Relaxed structures: GaAl2P3

In GaAl2P3, every P atom was replaced by As or Sb. Each began in the structure of GaAl2P3, and the atoms and the lattice relaxed within its symmetry.

GaAl2P3 (C2221), relaxed in r2SCAN (our DFT code):
{"group": "C222_1", "cell": {"a": 5.47, "b": 16.413, "c": 5.471}, "sites": [["Al", "4b", 0, 0.2499, 0.25], ["Al", "4b", 0, 0.4166, 0.75], ["Ga", "4b", 0, 0.0831, 0.75], ["P", "4a", 0.2498, 0.5, 0.5], ["P", "8c", 0.2499, 0.1666, 0.5005]]}

GaAl2P3 (C2221), relaxed in PBEsol+D3(BJ) (VASP):
{"group": "C222_1", "cell": {"a": 5.415, "b": 16.248, "c": 5.417}, "sites": [["Al", "4b", 0, 0.2498, 0.25], ["Al", "4b", 0, 0.4165, 0.75], ["Ga", "4b", 0, 0.0829, 0.75], ["P", "4a", 0.2496, 0, 0], ["P", "8c", 0.2494, 0.1665, 0.5012]]}

GaAl2As3 (C2221), relaxed in PBEsol (our DFT code):
{"group": "C222_1", "cell": {"a": 5.67, "b": 17.011, "c": 5.671}, "sites": [["Al", "4b", 0, 0.2499, 0.25], ["Al", "4b", 0, 0.4165, 0.75], ["As", "4a", 0.2498, 0.5, 0.5], ["As", "8c", 0.2499, 0.1667, 0.5007], ["Ga", "4b", 0, 0.083, 0.75]]}

GaAl2As3 (C2221), relaxed in PBEsol+D3(BJ) (VASP):
{"group": "C222_1", "cell": {"a": 5.623, "b": 16.87, "c": 5.624}, "sites": [["Al", "4b", 0, 0.2498, 0.25], ["Al", "4b", 0, 0.4164, 0.75], ["As", "4a", 0.2498, 0.5, 0.5], ["As", "8c", 0.2497, 0.1666, 0.501], ["Ga", "4b", 0, 0.0829, 0.75]]}

GaAl2Sb3 (C2221), relaxed in r2SCAN (our DFT code):
{"group": "C222_1", "cell": {"a": 6.163, "b": 18.489, "c": 6.164}, "sites": [["Al", "4b", 0, 0.2498, 0.25], ["Al", "4b", 0, 0.4166, 0.75], ["Ga", "4b", 0, 0.0829, 0.75], ["Sb", "4a", 0.2488, 0, 0], ["Sb", "8c", 0.2492, 0.1664, 0.5016]]}

GaAl2Sb3 (C2221), relaxed in PBEsol (our DFT code):
{"group": "C222_1", "cell": {"a": 6.143, "b": 18.424, "c": 6.144}, "sites": [["Al", "4b", 0, 0.2497, 0.25], ["Al", "4b", 0, 0.4166, 0.75], ["Ga", "4b", 0, 0.0828, 0.75], ["Sb", "4a", 0.2486, 0, 0], ["Sb", "8c", 0.249, 0.1663, 0.5021]]}

GaAl2As3 (C2221), held on the lattice of GaAl2P3, relaxed in r2SCAN (our DFT code):
{"group": "C222_1", "cell": {"a": 5.47, "b": 16.413, "c": 5.471}, "sites": [["Al", "4b", 0, 0.25, 0.25], ["Al", "4b", 0, 0.4162, 0.75], ["As", "4a", 0.2487, 0.5, 0.5], ["As", "8c", 0.2495, 0.1667, 0.5006], ["Ga", "4b", 0, 0.0828, 0.75]]}

GaAl2As3 (C2221), held on the lattice of GaAl2P3, relaxed in PBEsol (our DFT code):
{"group": "C222_1", "cell": {"a": 5.46, "b": 16.383, "c": 5.462}, "sites": [["Al", "4b", 0, 0.2498, 0.25], ["Al", "4b", 0, 0.4163, 0.75], ["As", "4a", 0.2493, 0.5, 0.5], ["As", "8c", 0.2495, 0.1666, 0.5013], ["Ga", "4b", 0, 0.0828, 0.75]]}
